Relaxed structures from a DFT study of Sb on Mo's site in MoTe2 (P63/mmc)

They can include metastable forms and reference structures, such as a clean host or a free molecule. Learned potentials proposed many of the starting structures, and made any amorphous part.

A periodic cell (Mo17SbTe36, charge +1, atomic moments summing to 1.6 μB), relaxed in r2SCAN+rVV10:
54
Lattice="10.6266 0 0 5.3133 9.2029 0 0 0 14.1809" pbc="T T T"
Te 1.979 0.798 1.589
Te 10.537 4.391 1.59
Te 5.352 1.01 1.692
Te 8.908 7.195 1.663
Te 12.403 7.206 1.702
Te 3.537 4.09 1.75
Te 7.083 4.071 1.768
Te 5.297 7.156 1.765
Te 8.923 1.056 2.07
Sb 11.309 2.445 3.446
Mo 3.632 1.997 3.528
Mo 5.329 5.117 3.547
Mo 12.395 5.21 3.528
Mo 8.788 5.263 3.534
Mo 7.172 8.041 3.532
Mo 6.946 2.035 3.599
Mo 14.104 8.059 3.601
Mo 10.629 8.194 3.554
Te 3.523 4.081 5.319
Te 7.083 4.101 5.346
Te 1.895 0.825 5.399
Te 8.723 0.94 5.371
Te 5.275 1.001 5.439
Te 10.516 4.297 5.403
Te 5.324 7.137 5.351
Te 12.357 7.142 5.428
Te 8.887 7.182 5.415
Te 3.538 2.046 8.837
Te 7.088 2.043 8.831
Te 10.628 2.046 8.829
Te 5.31 5.11 8.829
Te 8.853 5.111 8.842
Te 12.397 5.11 8.836
Te 7.079 8.178 8.843
Te 10.625 8.181 8.841
Te 14.17 8.184 8.829
Mo 1.771 1.029 10.63
Mo 5.32 1.03 10.625
Mo 8.862 1.028 10.622
Mo 3.547 4.095 10.625
Mo 7.082 4.089 10.626
Mo 10.631 4.09 10.63
Mo 5.31 7.157 10.627
Mo 8.858 7.162 10.629
Mo 12.406 7.164 10.625
Te 3.545 2.048 12.417
Te 7.091 2.041 12.423
Te 10.623 2.043 12.427
Te 5.312 5.11 12.423
Te 8.847 5.11 12.412
Te 12.403 5.115 12.416
Te 7.078 8.175 12.413
Te 10.631 8.182 12.414
Te 14.168 8.188 12.422

A periodic cell (Mo17SbTe36, charge +1, atomic moments summing to 3.2 μB), relaxed in r2SCAN+rVV10:
54
Lattice="10.6266 0 0 5.3133 9.2029 0 0 0 14.1809" pbc="T T T"
Te 1.944 0.836 1.643
Te 10.562 4.343 1.64
Te 5.326 1.005 1.657
Te 8.918 7.2 1.674
Te 12.39 7.191 1.665
Te 8.754 0.96 1.802
Te 3.511 4.075 1.783
Te 7.093 4.093 1.767
Te 5.32 7.148 1.762
Mo 3.651 1.976 3.549
Mo 6.938 2.027 3.545
Mo 5.306 5.103 3.547
Mo 12.394 5.248 3.55
Mo 8.814 5.267 3.547
Mo 7.18 8.058 3.549
Mo 14.096 8.056 3.547
Mo 10.678 8.22 3.548
Sb 11.064 2.313 3.559
Te 8.758 0.964 5.285
Te 3.514 4.075 5.315
Te 7.094 4.092 5.324
Te 5.32 7.147 5.333
Te 5.331 1.005 5.437
Te 8.918 7.197 5.423
Te 12.393 7.193 5.43
Te 1.951 0.833 5.457
Te 10.561 4.347 5.461
Te 3.547 2.05 8.844
Te 7.093 2.046 8.838
Te 10.63 2.047 8.832
Te 5.314 5.112 8.831
Te 8.853 5.114 8.846
Te 12.404 5.115 8.842
Te 7.083 8.177 8.847
Te 10.633 8.186 8.847
Te 14.176 8.188 8.836
Mo 1.774 1.03 10.631
Mo 5.326 1.033 10.633
Mo 8.868 1.031 10.631
Mo 3.554 4.098 10.632
Mo 7.084 4.094 10.631
Mo 10.634 4.093 10.631
Mo 5.316 7.156 10.632
Mo 8.864 7.164 10.632
Mo 12.411 7.167 10.631
Te 3.546 2.049 12.421
Te 7.094 2.047 12.427
Te 10.63 2.047 12.429
Te 5.314 5.112 12.431
Te 8.853 5.113 12.417
Te 12.404 5.115 12.42
Te 7.084 8.178 12.418
Te 10.634 8.183 12.417
Te 14.175 8.186 12.425

A periodic cell (Mo17SbTe36, charge -1), relaxed in r2SCAN+rVV10:
54
Lattice="10.6266 0 0 5.3133 9.2029 0 0 0 14.1809" pbc="T T T"
Te 1.916 0.828 1.639
Te 10.528 4.326 1.639
Te 5.299 1.005 1.681
Te 8.875 7.179 1.725
Te 12.37 7.165 1.697
Te 8.792 0.984 1.818
Te 3.467 4.049 1.776
Te 7.061 4.08 1.783
Te 5.289 7.131 1.78
Mo 3.595 1.961 3.548
Mo 6.938 2.002 3.546
Sb 11.048 2.296 3.545
Mo 5.266 5.08 3.549
Mo 12.34 5.192 3.548
Mo 7.132 8.086 3.549
Mo 14.076 8.076 3.55
Mo 10.629 8.199 3.549
Mo 8.811 5.21 3.551
Te 8.796 0.984 5.27
Te 3.466 4.049 5.321
Te 7.061 4.078 5.312
Te 5.289 7.13 5.32
Te 5.301 1.005 5.416
Te 8.875 7.177 5.376
Te 12.37 7.164 5.4
Te 1.921 0.828 5.456
Te 10.529 4.318 5.46
Te 7.08 2.036 8.842
Te 10.618 2.04 8.848
Te 5.304 5.106 8.845
Te 12.391 5.108 8.85
Te 14.161 8.181 8.84
Te 3.536 2.042 8.851
Te 8.842 5.107 8.85
Te 7.072 8.171 8.851
Te 10.618 8.178 8.853
Mo 1.768 1.018 10.642
Mo 5.312 1.026 10.645
Mo 8.849 1.019 10.643
Mo 3.536 4.088 10.643
Mo 7.077 4.082 10.642
Mo 10.62 4.094 10.643
Mo 5.302 7.156 10.643
Mo 8.847 7.156 10.642
Mo 12.399 7.158 10.641
Te 3.533 2.041 12.437
Te 7.082 2.037 12.446
Te 10.618 2.041 12.439
Te 5.304 5.106 12.44
Te 8.84 5.108 12.433
Te 12.392 5.11 12.435
Te 7.073 8.172 12.435
Te 10.619 8.174 12.432
Te 14.161 8.18 12.444

A periodic cell (Mo17SbTe36, charge -1, atomic moments summing to 1.6 μB), relaxed in r2SCAN+rVV10:
54
Lattice="10.6266 0 0 5.3133 9.2029 0 0 0 14.1809" pbc="T T T"
Te 1.929 0.849 1.623
Te 10.557 4.328 1.62
Te 5.308 1.011 1.688
Te 8.888 7.188 1.669
Te 12.382 7.17 1.704
Te 8.773 0.971 1.755
Te 3.513 4.076 1.772
Te 7.092 4.074 1.773
Te 5.301 7.16 1.769
Mo 3.61 1.992 3.542
Mo 6.96 2.003 3.539
Sb 11.041 2.299 3.544
Mo 5.313 5.11 3.543
Mo 12.378 5.189 3.543
Mo 8.809 5.268 3.543
Mo 7.178 8.057 3.542
Mo 14.087 8.092 3.544
Mo 10.623 8.195 3.542
Te 8.774 0.972 5.327
Te 3.513 4.074 5.313
Te 7.093 4.072 5.311
Te 5.302 7.16 5.318
Te 5.311 1.01 5.394
Te 8.889 7.185 5.415
Te 12.381 7.169 5.382
Te 1.934 0.848 5.46
Te 10.556 4.324 5.469
Te 3.535 2.043 8.839
Te 7.079 2.038 8.834
Te 10.618 2.04 8.836
Te 5.304 5.107 8.833
Te 8.842 5.107 8.842
Te 12.392 5.107 8.837
Te 7.07 8.171 8.843
Te 10.619 8.179 8.843
Te 14.161 8.179 8.831
Mo 1.769 1.02 10.631
Mo 5.31 1.028 10.634
Mo 8.848 1.019 10.632
Mo 3.539 4.089 10.631
Mo 7.075 4.084 10.631
Mo 10.622 4.093 10.632
Mo 5.302 7.154 10.633
Mo 8.848 7.156 10.632
Mo 12.399 7.156 10.629
Te 3.533 2.043 12.426
Te 7.08 2.038 12.433
Te 10.618 2.04 12.426
Te 5.305 5.106 12.431
Te 8.841 5.106 12.42
Te 12.394 5.109 12.423
Te 7.073 8.172 12.421
Te 10.622 8.175 12.42
Te 14.16 8.178 12.431

A periodic cell (Mo17SbTe36, charge -3), relaxed in r2SCAN+rVV10:
54
Lattice="10.6266 0 0 5.3133 9.2029 0 0 0 14.1809" pbc="T T T"
Te 8.666 0.904 1.615
Te 1.935 0.911 1.664
Te 5.328 0.993 1.667
Te 10.626 4.266 1.681
Te 8.882 7.165 1.729
Te 12.392 7.18 1.686
Te 3.5 4.053 1.791
Te 7.096 4.079 1.781
Te 5.314 7.145 1.785
Mo 3.67 1.956 3.544
Mo 6.962 2.002 3.539
Sb 10.605 1.986 3.546
Mo 5.292 5.082 3.544
Mo 8.858 5.193 3.545
Mo 12.389 5.239 3.544
Mo 7.155 8.115 3.544
Mo 10.653 8.196 3.544
Mo 14.095 8.086 3.55
Te 3.499 4.054 5.298
Te 7.098 4.076 5.3
Te 5.317 7.142 5.311
Te 1.941 0.907 5.421
Te 5.336 0.99 5.418
Te 10.624 4.259 5.412
Te 8.882 7.164 5.359
Te 12.389 7.172 5.406
Te 8.665 0.905 5.472
Te 3.542 2.031 8.839
Te 7.083 2.031 8.843
Te 10.625 2.034 8.839
Te 5.311 5.1 8.824
Te 8.853 5.098 8.836
Te 12.394 5.095 8.838
Te 7.078 8.158 8.836
Te 10.623 8.173 8.841
Te 14.172 8.169 8.831
Mo 1.777 1.009 10.632
Mo 5.314 1.019 10.644
Mo 8.861 1.01 10.636
Mo 3.551 4.081 10.637
Mo 7.079 4.086 10.634
Mo 10.625 4.085 10.642
Mo 5.312 7.138 10.638
Mo 8.856 7.144 10.636
Mo 12.406 7.148 10.63
Te 3.535 2.03 12.439
Te 7.089 2.032 12.439
Te 10.627 2.029 12.434
Te 5.313 5.097 12.449
Te 8.845 5.098 12.439
Te 12.399 5.101 12.432
Te 7.081 8.164 12.434
Te 10.627 8.162 12.433
Te 14.168 8.166 12.434

A periodic cell (Mo17SbTe36, charge -2, atomic moments summing to 0.8 μB), relaxed in r2SCAN+rVV10:
54
Lattice="10.6266 0 0 5.3133 9.2029 0 0 0 14.1809" pbc="T T T"
Te 1.929 0.847 1.607
Te 10.566 4.304 1.604
Te 5.309 0.998 1.677
Te 8.892 7.172 1.718
Te 12.38 7.153 1.698
Te 8.769 0.953 1.773
Te 3.487 4.045 1.784
Te 7.086 4.072 1.783
Te 5.307 7.136 1.781
Mo 3.608 1.949 3.544
Mo 6.944 1.994 3.542
Sb 10.975 2.249 3.545
Mo 5.287 5.079 3.545
Mo 8.846 5.208 3.546
Mo 12.345 5.179 3.546
Mo 7.162 8.091 3.545
Mo 14.083 8.063 3.548
Mo 10.653 8.199 3.545
Te 8.77 0.952 5.316
Te 3.487 4.045 5.306
Te 7.086 4.069 5.304
Te 5.308 7.135 5.312
Te 5.312 0.997 5.411
Te 12.379 7.149 5.394
Te 8.893 7.17 5.373
Te 1.935 0.847 5.478
Te 10.564 4.298 5.491
Te 3.536 2.029 8.843
Te 7.079 2.023 8.836
Te 10.618 2.027 8.841
Te 5.305 5.093 8.833
Te 8.841 5.095 8.843
Te 12.391 5.093 8.841
Te 7.071 8.155 8.84
Te 10.617 8.166 8.845
Te 14.162 8.166 8.832
Mo 1.769 1.001 10.634
Mo 5.311 1.013 10.64
Mo 8.848 1.005 10.636
Mo 3.539 4.076 10.636
Mo 7.076 4.069 10.635
Mo 10.62 4.081 10.637
Mo 5.305 7.14 10.637
Mo 8.845 7.142 10.636
Mo 12.399 7.142 10.632
Te 3.532 2.028 12.431
Te 7.082 2.023 12.442
Te 10.618 2.026 12.431
Te 5.305 5.092 12.439
Te 8.839 5.095 12.428
Te 12.394 5.096 12.429
Te 7.073 8.158 12.431
Te 10.62 8.159 12.427
Te 14.16 8.164 12.435

A periodic cell (Mo17SbTe36, atomic moments summing to 0.9 μB), relaxed in r2SCAN+rVV10:
54
Lattice="10.6266 0 0 5.3133 9.2029 0 0 0 14.1809" pbc="T T T"
Te 2.003 0.801 1.544
Te 10.55 4.411 1.548
Te 5.38 1.019 1.712
Te 3.542 4.094 1.737
Te 8.915 7.199 1.651
Te 12.425 7.228 1.724
Te 7.09 4.065 1.786
Te 5.291 7.167 1.784
Te 8.947 1.072 2.076
Sb 11.281 2.427 3.368
Mo 3.63 2.002 3.51
Mo 12.395 5.204 3.509
Mo 8.805 5.272 3.521
Mo 7.188 8.047 3.518
Mo 6.972 2.027 3.623
Mo 5.323 5.114 3.55
Mo 14.109 8.09 3.629
Mo 10.629 8.195 3.556
Te 3.514 4.078 5.305
Te 7.095 4.108 5.343
Te 5.336 7.145 5.349
Te 1.871 0.846 5.357
Te 5.276 1.01 5.428
Te 10.521 4.261 5.364
Te 12.364 7.134 5.417
Te 8.891 7.184 5.409
Te 8.699 0.927 5.491
Te 3.545 2.05 8.839
Te 7.089 2.052 8.831
Te 10.636 2.05 8.832
Te 5.317 5.115 8.832
Te 8.861 5.115 8.845
Te 12.403 5.113 8.839
Te 7.088 8.182 8.846
Te 10.631 8.187 8.842
Te 14.177 8.183 8.829
Mo 1.78 1.032 10.635
Mo 5.325 1.035 10.63
Mo 8.866 1.031 10.62
Mo 3.554 4.099 10.629
Mo 7.087 4.093 10.632
Mo 10.638 4.095 10.635
Mo 5.317 7.16 10.632
Mo 8.866 7.166 10.634
Mo 12.412 7.169 10.628
Te 7.099 2.044 12.426
Te 10.627 2.046 12.428
Te 3.552 2.052 12.421
Te 5.318 5.114 12.43
Te 8.852 5.113 12.415
Te 12.41 5.12 12.418
Te 7.085 8.178 12.418
Te 10.638 8.186 12.419
Te 14.174 8.193 12.425

A periodic cell (Mo17SbTe36, atomic moments summing to 2.3 μB), relaxed in r2SCAN+rVV10:
54
Lattice="10.6266 0 0 5.3133 9.2029 0 0 0 14.1809" pbc="T T T"
Te 1.944 0.826 1.615
Te 10.549 4.346 1.613
Te 5.314 1.007 1.682
Te 8.902 7.192 1.679
Te 12.381 7.176 1.696
Te 3.529 4.086 1.777
Te 7.093 4.085 1.769
Te 5.314 7.155 1.765
Te 8.795 0.981 1.85
Mo 3.617 1.99 3.548
Sb 11.216 2.396 3.545
Mo 5.33 5.118 3.549
Mo 12.381 5.202 3.549
Mo 8.806 5.264 3.549
Mo 6.952 2.028 3.551
Mo 7.18 8.052 3.55
Mo 14.101 8.068 3.552
Mo 10.642 8.203 3.551
Te 8.791 0.98 5.256
Te 3.529 4.084 5.319
Te 7.094 4.086 5.328
Te 5.315 7.154 5.335
Te 5.309 1.007 5.417
Te 8.903 7.188 5.422
Te 12.38 7.173 5.406
Te 1.944 0.827 5.478
Te 10.547 4.34 5.483
Te 3.545 2.049 8.841
Te 7.09 2.043 8.835
Te 10.628 2.047 8.832
Te 5.312 5.112 8.829
Te 8.851 5.112 8.845
Te 12.402 5.113 8.839
Te 7.08 8.176 8.845
Te 10.629 8.184 8.843
Te 14.172 8.187 8.832
Mo 1.774 1.028 10.63
Mo 5.321 1.03 10.632
Mo 8.864 1.029 10.63
Mo 3.551 4.096 10.63
Mo 7.082 4.091 10.629
Mo 10.632 4.093 10.631
Mo 5.312 7.156 10.63
Mo 8.86 7.162 10.631
Mo 12.407 7.164 10.629
Te 3.544 2.048 12.422
Te 7.091 2.043 12.427
Te 10.628 2.046 12.428
Te 5.313 5.111 12.43
Te 8.849 5.111 12.416
Te 12.403 5.114 12.42
Te 7.08 8.176 12.416
Te 10.631 8.18 12.419
Te 14.171 8.185 12.425

A periodic cell (Mo17SbTe36, charge +1, atomic moments summing to 1.6 μB), relaxed in r2SCAN+rVV10:
54
Lattice="10.6266 0 0 5.3133 9.2029 0 0 0 14.1809" pbc="T T T"
Te 1.935 0.807 1.635
Te 10.532 4.341 1.633
Te 8.898 7.179 1.644
Te 5.309 0.999 1.655
Te 3.53 4.077 1.744
Te 7.086 4.08 1.747
Te 5.31 7.14 1.739
Te 12.378 7.161 1.668
Te 8.817 0.986 1.857
Mo 3.629 1.995 3.531
Mo 6.949 2.018 3.526
Sb 11.275 2.422 3.54
Mo 5.326 5.109 3.531
Mo 12.4 5.195 3.532
Mo 8.792 5.264 3.533
Mo 7.179 8.03 3.527
Mo 14.099 8.058 3.525
Mo 10.624 8.184 3.527
Te 8.83 0.994 5.176
Te 3.532 4.076 5.319
Te 7.086 4.076 5.314
Te 5.309 7.143 5.319
Te 1.948 0.801 5.429
Te 5.314 0.998 5.399
Te 10.532 4.343 5.438
Te 8.899 7.183 5.412
Te 12.382 7.168 5.388
Te 7.083 2.046 8.827
Te 10.619 2.048 8.825
Te 3.536 2.053 8.834
Te 5.305 5.116 8.828
Te 8.844 5.115 8.839
Te 12.394 5.118 8.835
Te 7.072 8.181 8.841
Te 10.622 8.188 8.839
Te 14.163 8.191 8.827
Mo 1.765 1.034 10.624
Mo 5.314 1.036 10.624
Mo 8.855 1.032 10.624
Mo 3.541 4.099 10.625
Mo 7.076 4.093 10.624
Mo 10.625 4.096 10.624
Mo 5.304 7.164 10.625
Mo 8.852 7.167 10.625
Mo 12.401 7.169 10.625
Te 7.084 2.046 12.421
Te 10.619 2.049 12.422
Te 3.535 2.052 12.415
Te 5.305 5.115 12.42
Te 8.844 5.114 12.409
Te 12.393 5.117 12.414
Te 7.074 8.183 12.411
Te 10.623 8.186 12.411
Te 14.163 8.192 12.421

A periodic cell (Mo17SbTe36, charge +1, atomic moments summing to 1.8 μB), relaxed in r2SCAN+rVV10:
54
Lattice="10.6266 0 0 5.3133 9.2029 0 0 0 14.1809" pbc="T T T"
Te 5.333 1.004 1.645
Te 1.919 0.896 1.718
Te 8.73 0.946 1.742
Te 10.592 4.299 1.713
Te 8.901 7.192 1.665
Te 12.389 7.194 1.652
Te 3.501 4.067 1.789
Te 7.089 4.09 1.764
Te 5.314 7.148 1.755
Mo 3.7 1.963 3.542
Mo 6.934 2.015 3.542
Sb 10.704 2.115 3.541
Mo 5.312 5.109 3.543
Mo 8.806 5.269 3.544
Mo 12.404 5.291 3.542
Mo 7.176 8.057 3.54
Mo 14.085 8.062 3.542
Mo 10.657 8.208 3.542
Te 8.73 0.946 5.341
Te 3.501 4.066 5.297
Te 7.089 4.088 5.322
Te 5.315 7.149 5.328
Te 1.921 0.894 5.366
Te 5.334 1.003 5.44
Te 10.594 4.295 5.372
Te 8.901 7.193 5.419
Te 12.391 7.194 5.431
Te 3.539 2.043 8.839
Te 7.085 2.043 8.838
Te 10.624 2.043 8.835
Te 5.308 5.109 8.836
Te 8.852 5.11 8.84
Te 12.396 5.11 8.839
Te 7.079 8.178 8.844
Te 14.17 8.181 8.84
Te 10.626 8.18 8.851
Mo 1.773 1.025 10.632
Mo 5.316 1.032 10.632
Mo 8.858 1.025 10.632
Mo 3.542 4.091 10.631
Mo 7.083 4.091 10.63
Mo 10.628 4.093 10.632
Mo 5.314 7.157 10.633
Mo 8.853 7.158 10.632
Mo 12.406 7.158 10.633
Te 3.539 2.045 12.425
Te 7.086 2.045 12.425
Te 10.624 2.044 12.428
Te 5.309 5.108 12.426
Te 8.85 5.109 12.42
Te 12.396 5.111 12.424
Te 7.08 8.179 12.424
Te 10.626 8.179 12.415
Te 14.169 8.181 12.425

A periodic cell (Mo17SbTe36, atomic moments summing to 0.9 μB), relaxed in r2SCAN+rVV10:
54
Lattice="10.6266 0 0 5.3133 9.2029 0 0 0 14.1809" pbc="T T T"
Te 1.931 0.809 1.622
Te 10.531 4.342 1.615
Te 5.311 0.995 1.692
Te 3.502 4.057 1.748
Te 8.875 7.174 1.653
Te 12.374 7.166 1.709
Te 7.073 4.048 1.78
Te 5.277 7.135 1.765
Te 8.823 0.988 1.874
Mo 3.604 1.985 3.529
Sb 11.098 2.328 3.487
Mo 5.293 5.093 3.542
Mo 12.376 5.168 3.529
Mo 8.786 5.259 3.534
Mo 7.156 8.022 3.53
Mo 10.591 8.174 3.545
Mo 6.946 1.98 3.57
Mo 14.079 8.073 3.569
Te 3.493 4.053 5.317
Te 7.074 4.064 5.318
Te 5.293 7.129 5.331
Te 1.897 0.816 5.395
Te 8.749 0.945 5.367
Te 5.278 0.993 5.409
Te 10.518 4.301 5.412
Te 12.357 7.138 5.39
Te 8.869 7.17 5.419
Te 3.537 2.041 8.848
Te 7.081 2.038 8.84
Te 10.623 2.04 8.844
Te 5.308 5.106 8.845
Te 12.395 5.106 8.848
Te 14.165 8.177 8.839
Te 8.849 5.106 8.852
Te 7.075 8.173 8.854
Te 10.622 8.177 8.854
Mo 1.771 1.021 10.642
Mo 5.314 1.027 10.64
Mo 8.853 1.02 10.636
Mo 3.541 4.088 10.64
Mo 7.08 4.081 10.64
Mo 10.627 4.09 10.642
Mo 5.306 7.154 10.642
Mo 8.852 7.156 10.641
Mo 12.403 7.156 10.639
Te 3.538 2.042 12.432
Te 7.086 2.036 12.439
Te 10.62 2.039 12.435
Te 5.308 5.105 12.437
Te 8.844 5.105 12.426
Te 12.397 5.109 12.431
Te 7.075 8.173 12.429
Te 10.625 8.176 12.426
Te 14.163 8.181 12.438

A periodic cell (Mo17SbTe36, atomic moments summing to 0.9 μB), relaxed in r2SCAN+rVV10:
54
Lattice="10.6266 0 0 5.3133 9.2029 0 0 0 14.1809" pbc="T T T"
Te 5.327 0.971 1.635
Te 1.899 0.863 1.74
Te 10.579 4.274 1.721
Te 8.883 7.168 1.716
Te 12.379 7.178 1.662
Te 8.724 0.92 1.783
Te 3.444 4.007 1.83
Te 7.067 4.058 1.791
Te 5.293 7.088 1.779
Mo 3.704 1.87 3.562
Mo 6.899 1.969 3.561
Sb 10.68 2.087 3.559
Mo 5.274 5.051 3.562
Mo 8.811 5.213 3.563
Mo 12.343 5.29 3.561
Mo 7.123 8.047 3.56
Mo 14.077 8.027 3.564
Mo 10.663 8.203 3.562
Te 8.726 0.92 5.341
Te 3.443 4.006 5.292
Te 7.068 4.057 5.331
Te 5.294 7.087 5.346
Te 1.9 0.861 5.38
Te 10.579 4.269 5.401
Te 8.882 7.168 5.407
Te 5.328 0.97 5.488
Te 12.377 7.175 5.462
Te 3.538 2.038 8.857
Te 7.086 2.039 8.857
Te 10.623 2.04 8.855
Te 5.306 5.102 8.854
Te 8.849 5.106 8.857
Te 12.394 5.105 8.857
Te 7.077 8.171 8.858
Te 10.622 8.174 8.866
Te 14.17 8.177 8.856
Mo 1.772 1.016 10.65
Mo 5.315 1.026 10.651
Mo 8.857 1.019 10.651
Mo 3.539 4.084 10.65
Mo 7.082 4.086 10.65
Mo 10.625 4.091 10.652
Mo 5.312 7.151 10.651
Mo 8.849 7.153 10.65
Mo 12.405 7.153 10.65
Te 3.537 2.038 12.445
Te 7.086 2.039 12.446
Te 10.623 2.039 12.446
Te 5.305 5.102 12.448
Te 8.847 5.106 12.443
Te 12.395 5.106 12.444
Te 7.077 8.172 12.445
Te 10.623 8.172 12.434
Te 14.169 8.176 12.445

A periodic cell (Mo17SbTe36, charge -1), relaxed in r2SCAN+rVV10:
54
Lattice="10.6266 0 0 5.3133 9.2029 0 0 0 14.1809" pbc="T T T"
Te 10.662 4.319 1.647
Te 8.712 0.891 1.706
Te 5.351 1.015 1.665
Te 12.386 7.18 1.684
Te 1.856 0.951 1.799
Te 3.518 4.059 1.805
Te 7.107 4.094 1.766
Te 5.325 7.144 1.781
Te 8.906 7.167 1.75
Mo 3.707 1.959 3.556
Mo 6.981 2.04 3.551
Sb 10.442 2.258 3.556
Mo 5.316 5.095 3.554
Mo 8.882 5.165 3.554
Mo 12.392 5.247 3.555
Mo 7.165 8.111 3.552
Mo 14.083 8.063 3.552
Mo 10.679 8.22 3.554
Te 1.859 0.946 5.313
Te 3.518 4.06 5.305
Te 7.108 4.093 5.337
Te 5.327 7.145 5.325
Te 8.712 0.889 5.395
Te 5.354 1.014 5.442
Te 8.905 7.168 5.357
Te 12.387 7.18 5.424
Te 10.662 4.314 5.463
Te 3.54 2.041 8.846
Te 10.627 2.041 8.849
Te 5.31 5.109 8.846
Te 7.082 8.177 8.844
Te 14.171 8.178 8.85
Te 7.086 2.044 8.851
Te 8.853 5.111 8.852
Te 12.4 5.11 8.853
Te 10.626 8.181 8.856
Mo 1.778 1.018 10.643
Mo 5.315 1.031 10.646
Mo 8.857 1.022 10.644
Mo 3.546 4.085 10.645
Mo 7.085 4.092 10.644
Mo 10.628 4.094 10.645
Mo 5.318 7.158 10.645
Mo 8.852 7.16 10.643
Mo 12.405 7.16 10.645
Te 3.538 2.039 12.445
Te 7.088 2.045 12.44
Te 10.627 2.041 12.439
Te 5.31 5.109 12.444
Te 8.85 5.111 12.436
Te 12.401 5.11 12.435
Te 7.084 8.178 12.446
Te 10.625 8.178 12.433
Te 14.171 8.18 12.44

A periodic cell (Mo17SbTe36, charge -2, atomic moments summing to 0.8 μB), relaxed in r2SCAN+rVV10:
54
Lattice="10.6266 0 0 5.3133 9.2029 0 0 0 14.1809" pbc="T T T"
Te 8.744 0.884 1.646
Te 10.689 4.3 1.603
Te 1.905 0.932 1.741
Te 5.372 1 1.655
Te 8.93 7.15 1.73
Te 12.418 7.166 1.674
Te 3.55 4.053 1.778
Te 7.147 4.071 1.76
Te 5.363 7.136 1.77
Mo 3.721 1.964 3.535
Mo 7.016 2.004 3.53
Sb 10.499 2.231 3.541
Mo 5.348 5.08 3.534
Mo 8.928 5.15 3.535
Mo 12.422 5.22 3.535
Mo 7.204 8.106 3.533
Mo 14.114 8.056 3.534
Mo 10.697 8.203 3.534
Te 1.91 0.929 5.329
Te 3.55 4.053 5.292
Te 7.147 4.068 5.303
Te 5.364 7.136 5.299
Te 8.929 7.151 5.338
Te 8.741 0.882 5.422
Te 5.377 0.998 5.411
Te 12.418 7.164 5.395
Te 10.689 4.298 5.473
Te 3.543 2.04 8.835
Te 7.085 2.042 8.839
Te 10.627 2.041 8.836
Te 5.313 5.108 8.828
Te 8.852 5.109 8.839
Te 12.403 5.108 8.841
Te 7.082 8.173 8.83
Te 10.626 8.18 8.843
Te 14.173 8.175 8.836
Mo 1.779 1.016 10.631
Mo 5.315 1.028 10.638
Mo 8.859 1.019 10.632
Mo 3.55 4.085 10.634
Mo 7.083 4.09 10.632
Mo 10.629 4.094 10.634
Mo 5.319 7.152 10.634
Mo 8.852 7.158 10.632
Mo 12.406 7.157 10.633
Te 3.538 2.038 12.435
Te 7.09 2.042 12.432
Te 10.629 2.039 12.427
Te 5.314 5.107 12.439
Te 8.849 5.11 12.427
Te 12.403 5.109 12.423
Te 7.085 8.176 12.436
Te 10.626 8.175 12.425
Te 14.173 8.176 12.428

A periodic cell (Mo17SbTe36, charge -3), relaxed in r2SCAN+rVV10:
54
Lattice="10.6266 0 0 5.3133 9.2029 0 0 0 14.1809" pbc="T T T"
Te 1.862 0.911 1.639
Te 10.549 4.315 1.615
Te 8.676 0.948 1.671
Te 5.27 1.021 1.67
Te 8.832 7.198 1.721
Te 12.346 7.194 1.702
Te 3.45 4.073 1.777
Te 7.054 4.091 1.783
Te 5.264 7.158 1.775
Mo 3.59 1.983 3.539
Mo 6.91 2.015 3.535
Sb 10.739 2.201 3.54
Mo 5.244 5.101 3.539
Mo 8.818 5.229 3.54
Mo 12.319 5.217 3.54
Mo 7.102 8.119 3.541
Mo 14.063 8.095 3.546
Mo 10.597 8.226 3.539
Te 3.45 4.072 5.301
Te 7.054 4.088 5.291
Te 5.267 7.154 5.312
Te 1.87 0.907 5.438
Te 8.675 0.947 5.411
Te 5.276 1.018 5.405
Te 8.835 7.195 5.359
Te 12.344 7.186 5.38
Te 10.548 4.308 5.47
Te 3.543 2.048 8.845
Te 7.084 2.045 8.837
Te 10.625 2.049 8.839
Te 5.311 5.114 8.824
Te 8.848 5.114 8.843
Te 12.398 5.111 8.838
Te 7.076 8.174 8.836
Te 10.624 8.186 8.842
Te 14.171 8.185 8.83
Mo 1.773 1.019 10.633
Mo 5.318 1.032 10.643
Mo 8.855 1.027 10.636
Mo 3.549 4.099 10.637
Mo 7.075 4.092 10.635
Mo 10.627 4.101 10.64
Mo 5.312 7.153 10.638
Mo 8.852 7.163 10.634
Mo 12.404 7.159 10.63
Te 3.536 2.047 12.434
Te 7.088 2.046 12.444
Te 10.626 2.045 12.434
Te 5.313 5.112 12.45
Te 8.842 5.115 12.43
Te 12.402 5.117 12.432
Te 7.08 8.178 12.433
Te 10.628 8.177 12.43
Te 14.167 8.183 12.433

A periodic cell (Mo17SbTe36, charge -3), relaxed in r2SCAN+rVV10:
54
Lattice="10.6266 0 0 5.3133 9.2029 0 0 0 14.1809" pbc="T T T"
Te 10.67 4.364 1.512
Te 1.906 0.92 1.73
Te 8.797 0.916 1.727
Te 5.367 0.992 1.659
Te 12.443 7.18 1.733
Te 3.536 4.038 1.83
Te 7.181 4.048 1.818
Te 5.367 7.103 1.779
Te 8.92 7.182 1.776
Mo 3.723 1.925 3.562
Mo 6.987 1.958 3.559
Sb 10.679 2.433 3.565
Mo 5.362 5.075 3.564
Mo 8.993 5.163 3.564
Mo 12.355 5.195 3.563
Mo 14.186 8.048 3.569
Mo 7.155 8.093 3.564
Mo 10.704 8.235 3.563
Te 3.535 4.038 5.296
Te 7.182 4.047 5.303
Te 1.915 0.918 5.393
Te 8.789 0.914 5.411
Te 5.369 7.102 5.356
Te 8.922 7.18 5.351
Te 12.44 7.174 5.396
Te 5.372 0.992 5.462
Te 10.671 4.36 5.622
Te 3.536 2.045 8.861
Te 7.076 2.044 8.861
Te 10.618 2.047 8.864
Te 5.307 5.111 8.853
Te 8.835 5.117 8.867
Te 12.4 5.112 8.867
Te 7.068 8.178 8.855
Te 10.615 8.184 8.865
Te 14.166 8.183 8.856
Mo 1.769 1.017 10.658
Mo 5.308 1.032 10.667
Mo 8.846 1.025 10.659
Mo 3.547 4.09 10.662
Mo 7.071 4.089 10.662
Mo 10.62 4.106 10.662
Mo 5.309 7.157 10.667
Mo 8.838 7.167 10.658
Mo 12.398 7.16 10.654
Te 12.402 5.117 12.449
Te 3.529 2.042 12.466
Te 7.081 2.043 12.469
Te 10.618 2.047 12.453
Te 5.307 5.109 12.475
Te 8.834 5.121 12.453
Te 7.075 8.184 12.469
Te 10.619 8.175 12.454
Te 14.158 8.185 12.459
